Relaxed structures: LiPdH

In LiPdH, every Pd atom was replaced by Cu or Pt. Each began in the structure of LiPdH, and the atoms and the lattice relaxed within its symmetry.

LiPdH (P4/mmm), relaxed in BEEF-vdW (VASP):
{"group": "P4/mmm", "cell": {"a": 2.832, "c": 3.888}, "sites": [["H", "1b", 0, 0, 0.5], ["Li", "1a", 0, 0, 0], ["Pd", "1d", 0.5, 0.5, 0.5]]}

LiPdH (P4/mmm), relaxed in LDA (GPAW):
{"group": "P4/mmm", "cell": {"a": 2.734, "c": 3.888}, "sites": [["H", "1b", 0, 0, 0.5], ["Li", "1a", 0, 0, 0], ["Pd", "1d", 0.5, 0.5, 0.5]]}

LiPdH (P4/mmm), relaxed in r2SCAN+SOC (our DFT code):
{"group": "P4/mmm", "cell": {"a": 2.777, "c": 3.924}, "sites": [["H", "1b", 0, 0, 0.5], ["Li", "1a", 0, 0, 0], ["Pd", "1d", 0.5, 0.5, 0.5]]}

LiPdH (P4/mmm), relaxed in HSE06 (our DFT code):
{"group": "P4/mmm", "cell": {"a": 2.778, "c": 3.933}, "sites": [["H", "1b", 0, 0, 0.5], ["Li", "1a", 0, 0, 0], ["Pd", "1d", 0.5, 0.5, 0.5]]}

LiCuH (P4/mmm), unstable to distortion according to a learned potential, relaxed in PBEsol (our DFT code):
{"group": "P4/mmm", "cell": {"a": 2.588, "c": 4.106}, "sites": [["Cu", "1d", 0.5, 0.5, 0.5], ["H", "1b", 0, 0, 0.5], ["Li", "1a", 0, 0, 0]]}

LiCuH (P4/mmm), unstable to distortion according to a learned potential, relaxed in BEEF-vdW (VASP):
{"group": "P4/mmm", "cell": {"a": 2.685, "c": 3.991}, "sites": [["Cu", "1d", 0.5, 0.5, 0.5], ["H", "1b", 0, 0, 0.5], ["Li", "1a", 0, 0, 0]]}

LiCuH (P4/mmm), unstable to distortion according to a learned potential, relaxed in LDA (GPAW):
{"group": "P4/mmm", "cell": {"a": 2.562, "c": 4.051}, "sites": [["Cu", "1d", 0.5, 0.5, 0.5], ["H", "1b", 0, 0, 0.5], ["Li", "1a", 0, 0, 0]]}

LiCuH (P4/mmm), unstable to distortion according to a learned potential, relaxed in r2SCAN+SOC (our DFT code):
{"group": "P4/mmm", "cell": {"a": 2.6, "c": 4.131}, "sites": [["Cu", "1d", 0.5, 0.5, 0.5], ["H", "1b", 0, 0, 0.5], ["Li", "1a", 0, 0, 0]]}

LiCuH (P4/mmm), unstable to distortion according to a learned potential, relaxed in HSE06 (our DFT code):
{"group": "P4/mmm", "cell": {"a": 2.668, "c": 4.015}, "sites": [["Cu", "1d", 0.5, 0.5, 0.5], ["H", "1b", 0, 0, 0.5], ["Li", "1a", 0, 0, 0]]}

LiPtH (P4/mmm), relaxed in PBEsol (our DFT code):
{"group": "P4/mmm", "cell": {"a": 2.762, "c": 3.95}, "sites": [["H", "1b", 0, 0, 0.5], ["Li", "1a", 0, 0, 0], ["Pt", "1d", 0.5, 0.5, 0.5]]}

LiPtH (P4/mmm), relaxed in BEEF-vdW (VASP):
{"group": "P4/mmm", "cell": {"a": 2.818, "c": 3.933}, "sites": [["H", "1b", 0, 0, 0.5], ["Li", "1a", 0, 0, 0], ["Pt", "1d", 0.5, 0.5, 0.5]]}

LiPtH (P4/mmm), relaxed in LDA (GPAW):
{"group": "P4/mmm", "cell": {"a": 2.741, "c": 3.927}, "sites": [["H", "1b", 0, 0, 0.5], ["Li", "1a", 0, 0, 0], ["Pt", "1d", 0.5, 0.5, 0.5]]}

LiPtH (P4/mmm), relaxed in r2SCAN+SOC (our DFT code):
{"group": "P4/mmm", "cell": {"a": 2.767, "c": 3.978}, "sites": [["H", "1b", 0, 0, 0.5], ["Li", "1a", 0, 0, 0], ["Pt", "1d", 0.5, 0.5, 0.5]]}

LiPtH (P4/mmm), relaxed in HSE06 (our DFT code):
{"group": "P4/mmm", "cell": {"a": 2.767, "c": 3.973}, "sites": [["H", "1b", 0, 0, 0.5], ["Li", "1a", 0, 0, 0], ["Pt", "1d", 0.5, 0.5, 0.5]]}

LiCuH (P4/mmm), held on the lattice of LiPdH, relaxed in r2SCAN (our DFT code):
{"group": "P4/mmm", "cell": {"a": 2.776, "c": 3.927}, "sites": [["Cu", "1d", 0.5, 0.5, 0.5], ["H", "1b", 0, 0, 0.5], ["Li", "1a", 0, 0, 0]]}

LiCuH (P4/mmm), held on the lattice of LiPdH, relaxed in PBEsol (our DFT code):
{"group": "P4/mmm", "cell": {"a": 2.756, "c": 3.927}, "sites": [["Cu", "1d", 0.5, 0.5, 0.5], ["H", "1b", 0, 0, 0.5], ["Li", "1a", 0, 0, 0]]}

LiCuH (P4/mmm), held on the lattice of LiPdH, relaxed in BEEF-vdW (VASP):
{"group": "P4/mmm", "cell": {"a": 2.832, "c": 3.888}, "sites": [["Cu", "1d", 0.5, 0.5, 0.5], ["H", "1b", 0, 0, 0.5], ["Li", "1a", 0, 0, 0]]}

LiCuH (P4/mmm), held on the lattice of LiPdH, relaxed in LDA (GPAW):
{"group": "P4/mmm", "cell": {"a": 2.734, "c": 3.888}, "sites": [["Cu", "1d", 0.5, 0.5, 0.5], ["H", "1b", 0, 0, 0.5], ["Li", "1a", 0, 0, 0]]}

LiCuH (P4/mmm), held on the lattice of LiPdH, relaxed in r2SCAN+SOC (our DFT code):
{"group": "P4/mmm", "cell": {"a": 2.777, "c": 3.924}, "sites": [["Cu", "1d", 0.5, 0.5, 0.5], ["H", "1b", 0, 0, 0.5], ["Li", "1a", 0, 0, 0]]}

LiCuH (P4/mmm), held on the lattice of LiPdH, relaxed in HSE06 (our DFT code):
{"group": "P4/mmm", "cell": {"a": 2.778, "c": 3.932}, "sites": [["Cu", "1d", 0.5, 0.5, 0.5], ["H", "1b", 0, 0, 0.5], ["Li", "1a", 0, 0, 0]]}
